Relaxed structures: PdNiGeSi

Films of PdNiGeSi with (110) faces were cut to different thicknesses. Each has the bulk's composition, and bare surfaces. Indices refer to the conventional cell of the ordered crystal (Pmm2). On the tetragonal axes of the simpler crystal in which Si and Ge aren't told apart, (110) is of the type {110}. The in-plane lattice was held at the bulk's, and all atoms relaxed.

The (110) surface of PdNiGeSi (Pmm2), 4.6 Å film, relaxed in PBEsol (VASP):
8
Lattice="4.6491 0 0 0 4.963 0 0 0 15.3244" pbc="T T F"
Ge 2.219 0.829 6.41
Pd 2.219 3.309 6.365
Si 4.544 4.141 6.635
Ni 4.544 1.646 6.695
Ni 2.219 1.646 8.629
Si 2.219 4.141 8.689
Ge 4.544 0.829 8.915
Pd 4.544 3.309 8.959

The (110) surface of PdNiGeSi (Pmm2), 7.0 Å film, relaxed in PBEsol (VASP):
12
Lattice="4.6491 0 0 0 4.963 0 0 0 17.6487" pbc="T T F"
Ge 2.184 0.83 6.451
Si 4.509 4.169 6.483
Ni 4.509 1.637 6.605
Pd 2.184 3.289 6.589
Ge 4.509 0.811 8.824
Ni 2.184 1.607 8.824
Pd 4.509 3.294 8.824
Si 2.184 4.215 8.824
Ni 4.508 1.637 11.044
Pd 2.184 3.289 11.06
Ge 2.184 0.83 11.197
Si 4.508 4.169 11.166

The (110) surface of PdNiGeSi (Pmm2), 9.3 Å film, relaxed in PBEsol (VASP):
16
Lattice="4.6491 0 0 0 4.963 0 0 0 19.9731" pbc="T T F"
Ge 2.145 0.837 6.387
Pd 2.145 3.289 6.498
Si 4.47 4.149 6.547
Ni 4.47 1.682 6.641
Si 2.148 4.206 8.709
Ge 4.472 0.807 8.806
Ni 2.148 1.601 8.787
Pd 4.472 3.282 8.979
Pd 2.15 3.282 10.994
Ge 2.15 0.807 11.167
Ni 4.475 1.601 11.186
Si 4.475 4.206 11.264
Ni 2.153 1.682 13.332
Si 2.152 4.149 13.426
Pd 4.477 3.289 13.475
Ge 4.477 0.837 13.587
